Relaxed structures: CrNbCN

In CrNbCN, one N atom in 8 was replaced by H, O or P. All runs used one cell of 32 atoms, in which the atoms and the lattice relaxed.

CrNbCN (P4/mmm), spin-polarized, relaxed in r2SCAN:
{"group": "P4/mmm", "cell": {"a": 3.112, "c": 4.244}, "sites": [["C", "1d", 0.5, 0.5, 0.5], ["Cr", "1c", 0.5, 0.5, 0], ["N", "1a", 0, 0, 0], ["Nb", "1b", 0, 0, 0.5]]}

CrNbCN (P4/mmm), spin-polarized, relaxed in r2SCAN+rVV10:
{"group": "P4/mmm", "cell": {"a": 3.105, "c": 4.238}, "sites": [["C", "1d", 0.5, 0.5, 0.5], ["Cr", "1c", 0.5, 0.5, 0], ["N", "1a", 0, 0, 0], ["Nb", "1b", 0, 0, 0.5]]}

H substituting for N in CrNbCN (P4/mmm), 1 in 8, spin-polarized, relaxed in r2SCAN:
{"group": "Fmmm", "cell": {"a": 8.808, "b": 8.808, "c": 16.955}, "sites": [["C", "16m", 0, 0.2491, 0.1244], ["C", "16n", 0.2491, 0, 0.1244], ["Cr", "8c", 0, 0.25, 0.25], ["Cr", "8d", 0.25, 0, 0.25], ["Cr", "8g", 0.2448, 0, 0.5], ["Cr", "8h", 0, 0.245, 0.5], ["H", "4a", 0, 0, 0], ["N", "4b", 0, 0, 0.5], ["N", "8e", 0.25, 0.25, 0], ["N", "8f", 0.25, 0.25, 0.25], ["N", "8i", 0, 0, 0.2501], ["Nb", "8i", 0, 0, 0.1313], ["Nb", "8i", 0, 0, 0.3743], ["Nb", "16j", 0.25, 0.25, 0.1233]]}

H substituting for N in CrNbCN (P4/mmm), 1 in 8, spin-polarized, relaxed in PBEsol:
{"group": "I4/mmm", "cell": {"a": 6.154, "c": 16.696}, "sites": [["C", "16m", 0.2493, 0.2493, 0.1243], ["Cr", "8f", 0.25, 0.25, 0.25], ["Cr", "8h", 0.2418, 0.2418, 0.5], ["H", "2a", 0, 0, 0], ["N", "2b", 0, 0, 0.5], ["N", "4c", 0, 0.5, 0], ["N", "4d", 0, 0.5, 0.25], ["N", "4e", 0, 0, 0.2492], ["Nb", "4e", 0, 0, 0.1285], ["Nb", "4e", 0, 0, 0.3741], ["Nb", "8g", 0, 0.5, 0.1237]]}

H substituting for N in CrNbCN (P4/mmm), 1 in 8, spin-polarized, relaxed in r2SCAN+rVV10:
{"group": "I4/mmm", "cell": {"a": 6.214, "c": 16.926}, "sites": [["C", "16m", 0.2492, 0.2492, 0.1245], ["Cr", "8f", 0.25, 0.25, 0.25], ["Cr", "8h", 0.2452, 0.2452, 0.5], ["H", "2a", 0, 0, 0], ["N", "2b", 0, 0, 0.5], ["N", "4c", 0, 0.5, 0], ["N", "4d", 0, 0.5, 0.25], ["N", "4e", 0, 0, 0.2499], ["Nb", "4e", 0, 0, 0.1309], ["Nb", "4e", 0, 0, 0.3743], ["Nb", "8g", 0, 0.5, 0.1233]]}

O substituting for N in CrNbCN (P4/mmm), 1 in 8, spin-polarized, relaxed in r2SCAN:
{"group": "I4/mmm", "cell": {"a": 6.221, "c": 17.059}, "sites": [["C", "16m", 0.2495, 0.2495, 0.1249], ["Cr", "8f", 0.25, 0.25, 0.25], ["Cr", "8h", 0.2436, 0.2436, 0.5], ["N", "2b", 0, 0, 0.5], ["N", "4c", 0, 0.5, 0], ["N", "4d", 0, 0.5, 0.25], ["N", "4e", 0, 0, 0.2501], ["Nb", "4e", 0, 0, 0.1325], ["Nb", "4e", 0, 0, 0.3723], ["Nb", "8g", 0, 0.5, 0.1233], ["O", "2a", 0, 0, 0]]}

O substituting for N in CrNbCN (P4/mmm), 1 in 8, spin-polarized, relaxed in PBEsol:
{"group": "I4/mmm", "cell": {"a": 6.158, "c": 16.787}, "sites": [["C", "16m", 0.2496, 0.2496, 0.1248], ["Cr", "8f", 0.25, 0.25, 0.25], ["Cr", "8h", 0.2388, 0.2388, 0.5], ["N", "2b", 0, 0, 0.5], ["N", "4c", 0, 0.5, 0], ["N", "4d", 0, 0.5, 0.25], ["N", "4e", 0, 0, 0.2495], ["Nb", "4e", 0, 0, 0.1301], ["Nb", "4e", 0, 0, 0.3726], ["Nb", "8g", 0, 0.5, 0.1239], ["O", "2a", 0, 0, 0]]}

O substituting for N in CrNbCN (P4/mmm), 1 in 8, spin-polarized, relaxed in r2SCAN+rVV10:
{"group": "I4/mmm", "cell": {"a": 6.207, "c": 17.033}, "sites": [["C", "16m", 0.2495, 0.2495, 0.1248], ["Cr", "8f", 0.25, 0.25, 0.25], ["Cr", "8h", 0.2437, 0.2437, 0.5], ["N", "2b", 0, 0, 0.5], ["N", "4c", 0, 0.5, 0], ["N", "4d", 0, 0.5, 0.25], ["N", "4e", 0, 0, 0.2501], ["Nb", "4e", 0, 0, 0.1324], ["Nb", "4e", 0, 0, 0.3723], ["Nb", "8g", 0, 0.5, 0.1233], ["O", "2a", 0, 0, 0]]}

P substituting for N in CrNbCN (P4/mmm), 1 in 8, spin-polarized, relaxed in r2SCAN:
{"group": "I4/mmm", "cell": {"a": 6.252, "c": 17.341}, "sites": [["C", "16m", 0.2496, 0.2496, 0.374], ["Cr", "8f", 0.25, 0.25, 0.25], ["Cr", "8h", 0.2364, 0.2364, 0.5], ["N", "2b", 0, 0, 0.5], ["N", "4c", 0, 0.5, 0], ["N", "4d", 0, 0.5, 0.25], ["N", "4e", 0, 0, 0.255], ["Nb", "4e", 0, 0, 0.1381], ["Nb", "4e", 0, 0, 0.3734], ["Nb", "8g", 0, 0.5, 0.1236], ["P", "2a", 0, 0, 0]]}

P substituting for N in CrNbCN (P4/mmm), 1 in 8, spin-polarized, relaxed in PBEsol:
{"group": "I4/mmm", "cell": {"a": 6.176, "c": 17.104}, "sites": [["C", "16m", 0.2499, 0.2499, 0.1257], ["Cr", "8f", 0.25, 0.25, 0.25], ["Cr", "8h", 0.2352, 0.2352, 0.5], ["N", "2b", 0, 0, 0.5], ["N", "4c", 0, 0.5, 0], ["N", "4d", 0, 0.5, 0.25], ["N", "4e", 0, 0, 0.2561], ["Nb", "4e", 0, 0, 0.139], ["Nb", "4e", 0, 0, 0.3759], ["Nb", "8g", 0, 0.5, 0.1244], ["P", "2a", 0, 0, 0]]}

P substituting for N in CrNbCN (P4/mmm), 1 in 8, spin-polarized, relaxed in r2SCAN+rVV10:
{"group": "I4/mmm", "cell": {"a": 6.238, "c": 17.314}, "sites": [["C", "16m", 0.2496, 0.2496, 0.374], ["Cr", "8f", 0.25, 0.25, 0.25], ["Cr", "8h", 0.2364, 0.2364, 0.5], ["N", "2b", 0, 0, 0.5], ["N", "4c", 0, 0.5, 0], ["N", "4d", 0, 0.5, 0.25], ["N", "4e", 0, 0, 0.2551], ["Nb", "4e", 0, 0, 0.1382], ["Nb", "4e", 0, 0, 0.3736], ["Nb", "8g", 0, 0.5, 0.1236], ["P", "2a", 0, 0, 0]]}
